Relaxed structures: Mg2Cd2CaZnO6

In Mg2Cd2CaZnO6, every O atom was replaced by S or Se. Each began in the structure of Mg2Cd2CaZnO6, and the atoms and the lattice relaxed within its symmetry.

Mg2Cd2CaZnO6 (Cm), relaxed in r2SCAN:
{"group": "Cm", "cell": {"a": 12.593, "b": 3.426, "c": 8.064, "beta": 103.83}, "sites": [["Ca", "2a", 0.2213, 0.5, 0.9464], ["Cd", "2a", 0.2777, 0.5, 0.5585], ["Cd", "2a", 0.3946, 0, 0.2742], ["Mg", "2a", 0.0537, 0, 0.6122], ["Mg", "2a", 0.103, 0, 0.2237], ["O", "2a", 0.0853, 0.5, 0.0863], ["O", "2a", 0.1346, 0.5, 0.6739], ["O", "2a", 0.2496, 0, 0.3817], ["O", "2a", 0.3299, 0, 0.999], ["O", "2a", 0.4396, 0.5, 0.7487], ["O", "2a", 0.497, 0.5, 0.3662], ["Zn", "2a", 0.4532, 0, 0.8899]]}

Mg2Cd2CaZnO6 (Cm), relaxed in PBEsol:
{"group": "Cm", "cell": {"a": 12.534, "b": 3.425, "c": 8.069, "beta": 104.0}, "sites": [["Ca", "2a", 0.2224, 0.5, 0.9454], ["Cd", "2a", 0.2772, 0.5, 0.5588], ["Cd", "2a", 0.3936, 0, 0.2748], ["Mg", "2a", 0.0531, 0, 0.6118], ["Mg", "2a", 0.1028, 0, 0.222], ["O", "2a", 0.0869, 0.5, 0.0845], ["O", "2a", 0.1347, 0.5, 0.6744], ["O", "2a", 0.2498, 0, 0.3839], ["O", "2a", 0.3303, 0, 0.0003], ["O", "2a", 0.4389, 0.5, 0.7496], ["O", "2a", 0.4962, 0.5, 0.3649], ["Zn", "2a", 0.4534, 0, 0.8903]]}

Mg2Cd2CaZnO6 (Cm), relaxed in r2SCAN+D3(BJ)-ATM:
{"group": "Cm", "cell": {"a": 12.564, "b": 3.415, "c": 8.038, "beta": 103.81}, "sites": [["Ca", "2a", 0.2211, 0.5, 0.9467], ["Cd", "2a", 0.278, 0.5, 0.5588], ["Cd", "2a", 0.3944, 0, 0.274], ["Mg", "2a", 0.0539, 0, 0.6122], ["Mg", "2a", 0.1029, 0, 0.2238], ["O", "2a", 0.0851, 0.5, 0.0865], ["O", "2a", 0.1347, 0.5, 0.674], ["O", "2a", 0.2494, 0, 0.3816], ["O", "2a", 0.3299, 0, 0.9985], ["O", "2a", 0.4398, 0.5, 0.7486], ["O", "2a", 0.4969, 0.5, 0.3663], ["Zn", "2a", 0.4533, 0, 0.8896]]}

Mg2Cd2CaZnS6 (Cm), relaxed in PBEsol:
{"group": "Cm", "cell": {"a": 15.092, "b": 4.067, "c": 9.654, "beta": 105.21}, "sites": [["Ca", "2a", 0.224, 0.5, 0.9436], ["Cd", "2a", 0.2791, 0.5, 0.5581], ["Cd", "2a", 0.3896, 0, 0.2787], ["Mg", "2a", 0.0502, 0, 0.6125], ["Mg", "2a", 0.1032, 0, 0.2233], ["S", "2a", 0.0873, 0.5, 0.0739], ["S", "2a", 0.1423, 0.5, 0.6652], ["S", "2a", 0.258, 0, 0.3955], ["S", "2a", 0.3361, 0, 0.011], ["S", "2a", 0.4331, 0.5, 0.7519], ["S", "2a", 0.4861, 0.5, 0.3556], ["Zn", "2a", 0.4504, 0, 0.8913]]}

Mg2Cd2CaZnS6 (Cm), relaxed in r2SCAN+D3(BJ)-ATM:
{"group": "Cm", "cell": {"a": 15.145, "b": 4.073, "c": 9.667, "beta": 105.15}, "sites": [["Ca", "2a", 0.223, 0.5, 0.9444], ["Cd", "2a", 0.2794, 0.5, 0.5582], ["Cd", "2a", 0.3899, 0, 0.2784], ["Mg", "2a", 0.051, 0, 0.6125], ["Mg", "2a", 0.103, 0, 0.2238], ["S", "2a", 0.0867, 0.5, 0.0757], ["S", "2a", 0.1419, 0.5, 0.6655], ["S", "2a", 0.2571, 0, 0.3937], ["S", "2a", 0.3356, 0, 0.0096], ["S", "2a", 0.4343, 0.5, 0.751], ["S", "2a", 0.4871, 0.5, 0.3567], ["Zn", "2a", 0.4505, 0, 0.8911]]}

Mg2Cd2CaZnSe6 (Cm), relaxed in PBEsol:
{"group": "Cm", "cell": {"a": 15.851, "b": 4.253, "c": 10.115, "beta": 105.4}, "sites": [["Ca", "2a", 0.2234, 0.5, 0.9437], ["Cd", "2a", 0.2797, 0.5, 0.558], ["Cd", "2a", 0.389, 0, 0.279], ["Mg", "2a", 0.0505, 0, 0.613], ["Mg", "2a", 0.1032, 0, 0.2238], ["Se", "2a", 0.0876, 0.5, 0.0733], ["Se", "2a", 0.1437, 0.5, 0.6646], ["Se", "2a", 0.2587, 0, 0.3963], ["Se", "2a", 0.3356, 0, 0.0115], ["Se", "2a", 0.4328, 0.5, 0.7513], ["Se", "2a", 0.4853, 0.5, 0.355], ["Zn", "2a", 0.4497, 0, 0.8913]]}

Mg2Cd2CaZnSe6 (Cm), relaxed in r2SCAN+D3(BJ)-ATM:
{"group": "Cm", "cell": {"a": 15.887, "b": 4.257, "c": 10.126, "beta": 105.37}, "sites": [["Ca", "2a", 0.2226, 0.5, 0.9444], ["Cd", "2a", 0.2799, 0.5, 0.5582], ["Cd", "2a", 0.3892, 0, 0.2787], ["Mg", "2a", 0.0511, 0, 0.6127], ["Mg", "2a", 0.103, 0, 0.2242], ["Se", "2a", 0.0871, 0.5, 0.0751], ["Se", "2a", 0.1432, 0.5, 0.665], ["Se", "2a", 0.2578, 0, 0.3948], ["Se", "2a", 0.3352, 0, 0.0103], ["Se", "2a", 0.434, 0.5, 0.7504], ["Se", "2a", 0.4862, 0.5, 0.3558], ["Zn", "2a", 0.4499, 0, 0.8911]]}
